Relaxed structures: Na2PdH4

In Na2PdH4, a fraction x of the Na atoms was replaced by K. Every composition used one cell of 7 atoms with 2 of these sites, and the atoms and the lattice relaxed.

Na2PdH4 (I4/mmm), relaxed in PBEsol (Quantum ESPRESSO):
{"group": "I4/mmm", "cell": {"a": 5.253, "c": 6.528}, "sites": [["H", "8h", 0.2213, 0.2213, 0], ["Na", "4d", 0, 0.5, 0.25], ["Pd", "2a", 0, 0, 0]]}

KNaPdH4 (I-4m2), relaxed in PBEsol (Quantum ESPRESSO):
{"group": "I-4m2", "cell": {"a": 5.533, "c": 7.159}, "sites": [["H", "8g", 0.2104, 0.2104, 0], ["K", "2c", 0, 0.5, 0.25], ["Na", "2d", 0, 0.5, 0.75], ["Pd", "2a", 0, 0, 0]]}

KNaPdH4 (I-4m2), relaxed in r2SCAN (GPAW):
{"group": "I-4m2", "cell": {"a": 5.56, "c": 7.16}, "sites": [["H", "8g", 0.2086, 0.2086, 0], ["K", "2c", 0, 0.5, 0.25], ["Na", "2d", 0, 0.5, 0.75], ["Pd", "2a", 0, 0, 0]]}

K2PdH4 (I4/mmm), relaxed in PBEsol (Quantum ESPRESSO):
{"group": "I4/mmm", "cell": {"a": 5.76, "c": 7.567}, "sites": [["H", "8h", 0.2023, 0.2023, 0], ["K", "4d", 0, 0.5, 0.25], ["Pd", "2a", 0, 0, 0]]}

K2PdH4 (I4/mmm), relaxed in r2SCAN (GPAW):
{"group": "I4/mmm", "cell": {"a": 5.79, "c": 7.578}, "sites": [["H", "8h", 0.2005, 0.2005, 0], ["K", "4d", 0, 0.5, 0.25], ["Pd", "2a", 0, 0, 0]]}
